Pt4AsN7 (R3)

This crystal was built from PdN2 (Pa-3) by replacing 12.5% of the N by As in an ordered pattern, then replacing Pd by Pt.

How was it computed?
The geometry is from r2SCAN (VASP, 520 eV cutoff) under symmetry constraints. Single-point runs followed with the hybrid HSE06 (VASP) and the hybrid B3PW91 (VASP). Values from PBEsol (VASP) follow a separate relaxation.

Computing times, on virtual CPUs of a shared Intel Xeon server
Method | k-points | One run
r2SCAN (VASP) | 7×7×7 | not given
r2SCAN (GPAW) | 7×7×7 | 9.9 min on 8 CPUs
PBEsol (VASP) | 7×7×7 | not given
B3PW91 (VASP) | 4×4×4 | not given
HSE06 (VASP) | 4×4×4 | not given
One run is the wall time to compute the 12-atom cell from scratch, at fixed geometry with those k-points, plus any analysis of its bands, orbitals and charges, which differs between methods.

Spin-orbit coupling is left out of the properties listed below, though the crystal holds Pt. B3PW91 is Becke's global hybrid of three parameters, with PW91 correlation.

Where are the atoms?
data_Pt4AsN7
_symmetry_space_group_name_H-M 'R3'
_symmetry_Int_Tables_number 146
_cell_length_a 7.207
_cell_length_b 7.207
_cell_length_c 8.485
_cell_angle_alpha 90
_cell_angle_beta 90
_cell_angle_gamma 120
loop_
_atom_site_label
_atom_site_fract_x
_atom_site_fract_y
_atom_site_fract_z
As1 0 0 0.4022
N1 0 0 0.6104
N2 0.3907 0.1148 0.1942
N3 0.2853 0.2224 0.1369
Pt1 0 0 0.999
Pt2 0.1747 0.348 0.3317

What does the calculation predict?
Band gap (eV): r2SCAN gives 0.28, HSE06 gives 0.88, PBEsol gives 0.31, B3PW91 gives 1.21
Formation energy (eV/atom): r2SCAN gives 0.449, PBEsol gives 0.368
Volume per atom (Å³): r2SCAN gives 10.60, PBEsol gives 10.40
Harmonic-mean electron mass (m_e): PBEsol gives 0.291
Harmonic-mean hole mass (m_e): PBEsol gives 0.86

In GPAW, r2SCAN gives a formation energy of 0.505 eV/atom. The machine-learned potential SevenNet-0 has no result, as it relaxes the parent to another structure.

What is known of its stability?
In r2SCAN it is unstable against its elements.